Relaxed structures: RhPd3

One point defect at a time was put into RhPd3: Pd-on-Rh antisite; H interstitial; C interstitial. The perfect cell has 32 atoms. Its lattice was held, and the atoms relaxed.

A neutral Pd-on-Rh antisite in RhPd3 (Pm-3m), 32-atom cell, relaxed in r2SCAN:
{"group": "Pm-3m", "cell": {"a": 7.759}, "sites": [["Pd", "1a", 0, 0, 0], ["Pd", "12i", 0, 0.2518, 0.2518], ["Pd", "12j", 0.2505, 0.2505, 0.5], ["Rh", "1b", 0.5, 0.5, 0.5], ["Rh", "3c", 0, 0.5, 0.5], ["Rh", "3d", 0, 0, 0.5]]}

A neutral Pd-on-Rh antisite in RhPd3 (Pm-3m), 32-atom cell, relaxed in PBEsol:
{"group": "Pm-3m", "cell": {"a": 7.702}, "sites": [["Pd", "1a", 0, 0, 0], ["Pd", "12i", 0, 0.2515, 0.2515], ["Pd", "12j", 0.2504, 0.2504, 0.5], ["Rh", "1b", 0.5, 0.5, 0.5], ["Rh", "3c", 0, 0.5, 0.5], ["Rh", "3d", 0, 0, 0.5]]}

A neutral Pd-on-Rh antisite in RhPd3 (Pm-3m), 32-atom cell, relaxed in r2SCAN+SOC:
{"group": "Pm-3m", "cell": {"a": 7.76}, "sites": [["Pd", "1a", 0, 0, 0], ["Pd", "12i", 0, 0.2518, 0.2518], ["Pd", "12j", 0.2505, 0.2505, 0.5], ["Rh", "1b", 0.5, 0.5, 0.5], ["Rh", "3c", 0, 0.5, 0.5], ["Rh", "3d", 0, 0, 0.5]]}

A neutral H interstitial in RhPd3 (Pm-3m), 32-atom cell, relaxed in r2SCAN:
{"group": "P4/mmm", "cell": {"a": 7.759, "c": 7.759}, "sites": [["H", "1d", 0.5, 0.5, 0.5], ["Pd", "4l", 0, 0.25, 0], ["Pd", "4m", 0, 0.2487, 0.5], ["Pd", "4n", 0.2496, 0.5, 0], ["Pd", "4o", 0.2453, 0.5, 0.5], ["Pd", "8r", 0.2491, 0.2491, 0.249], ["Rh", "2g", 0, 0, 0.2492], ["Rh", "2h", 0.5, 0.5, 0.2481], ["Rh", "4i", 0, 0.5, 0.2491]]}

A neutral H interstitial in RhPd3 (Pm-3m), 32-atom cell, relaxed in PBEsol:
{"group": "P4/mmm", "cell": {"a": 7.702, "c": 7.702}, "sites": [["H", "1d", 0.5, 0.5, 0.5], ["Pd", "4l", 0, 0.25, 0], ["Pd", "4m", 0, 0.2488, 0.5], ["Pd", "4n", 0.2495, 0.5, 0], ["Pd", "4o", 0.2454, 0.5, 0.5], ["Pd", "8r", 0.2491, 0.2491, 0.2491], ["Rh", "2g", 0, 0, 0.2493], ["Rh", "2h", 0.5, 0.5, 0.2471], ["Rh", "4i", 0, 0.5, 0.249]]}

A neutral H interstitial in RhPd3 (Pm-3m), 32-atom cell, relaxed in r2SCAN+SOC:
{"group": "P4/mmm", "cell": {"a": 7.76, "c": 7.76}, "sites": [["H", "1d", 0.5, 0.5, 0.5], ["Pd", "4l", 0, 0.25, 0], ["Pd", "4m", 0, 0.2487, 0.5], ["Pd", "4n", 0.2496, 0.5, 0], ["Pd", "4o", 0.2453, 0.5, 0.5], ["Pd", "8r", 0.2491, 0.2491, 0.2491], ["Rh", "2g", 0, 0, 0.2492], ["Rh", "2h", 0.5, 0.5, 0.248], ["Rh", "4i", 0, 0.5, 0.249]]}

A neutral C interstitial in RhPd3 (Pm-3m), 32-atom cell, relaxed in r2SCAN:
{"group": "P4/mmm", "cell": {"a": 7.759, "c": 7.759}, "sites": [["C", "1d", 0.5, 0.5, 0.5], ["Pd", "4l", 0, 0.2492, 0], ["Pd", "4m", 0, 0.2464, 0.5], ["Pd", "4n", 0.2482, 0.5, 0], ["Pd", "4o", 0.2374, 0.5, 0.5], ["Pd", "8r", 0.2473, 0.2473, 0.2473], ["Rh", "2g", 0, 0, 0.2483], ["Rh", "2h", 0.5, 0.5, 0.2468], ["Rh", "4i", 0, 0.5, 0.2463]]}

A neutral C interstitial in RhPd3 (Pm-3m), 32-atom cell, relaxed in PBEsol:
{"group": "P4/mmm", "cell": {"a": 7.702, "c": 7.702}, "sites": [["C", "1d", 0.5, 0.5, 0.5], ["Pd", "4l", 0, 0.2492, 0], ["Pd", "4m", 0, 0.2466, 0.5], ["Pd", "4n", 0.2481, 0.5, 0], ["Pd", "4o", 0.238, 0.5, 0.5], ["Pd", "8r", 0.2474, 0.2474, 0.2475], ["Rh", "2g", 0, 0, 0.2486], ["Rh", "2h", 0.5, 0.5, 0.2451], ["Rh", "4i", 0, 0.5, 0.2464]]}

A neutral C interstitial in RhPd3 (Pm-3m), 32-atom cell, relaxed in r2SCAN+SOC:
{"group": "P4/mmm", "cell": {"a": 7.76, "c": 7.76}, "sites": [["C", "1d", 0.5, 0.5, 0.5], ["Pd", "4l", 0, 0.2492, 0], ["Pd", "4m", 0, 0.2464, 0.5], ["Pd", "4n", 0.2482, 0.5, 0], ["Pd", "4o", 0.2374, 0.5, 0.5], ["Pd", "8r", 0.2473, 0.2473, 0.2474], ["Rh", "2g", 0, 0, 0.2482], ["Rh", "2h", 0.5, 0.5, 0.2467], ["Rh", "4i", 0, 0.5, 0.2462]]}
